Relaxed structures: SiC

Biaxial strain was applied to SiC in the (001) plane. Positive strain is tensile. The atoms and the rest of the lattice relaxed, so that the only stress is the imposed one.

SiC (F-43m), -2% biaxial strain in the (001) plane, relaxed in PBEsol (VASP):
{"group": "I-4m2", "cell": {"a": 3.021, "c": 4.419}, "sites": [["C", "2a", 0, 0, 0], ["Si", "2d", 0, 0.5, 0.75]]}

SiC (F-43m), -1% biaxial strain in the (001) plane, relaxed in PBEsol (VASP):
{"group": "I-4m2", "cell": {"a": 3.052, "c": 4.389}, "sites": [["C", "2a", 0, 0, 0], ["Si", "2d", 0, 0.5, 0.75]]}

SiC (F-43m), +2% biaxial strain in the (001) plane, relaxed in PBEsol (VASP):
{"group": "I-4m2", "cell": {"a": 3.144, "c": 4.296}, "sites": [["C", "2a", 0, 0, 0], ["Si", "2d", 0, 0.5, 0.75]]}

SiC (F-43m), +2% biaxial strain in the (001) plane, other dimensions held, relaxed in PBEsol (VASP):
{"group": "I-4m2", "cell": {"a": 3.144, "c": 4.359}, "sites": [["C", "2a", 0, 0, 0], ["Si", "2d", 0, 0.5, 0.75]]}
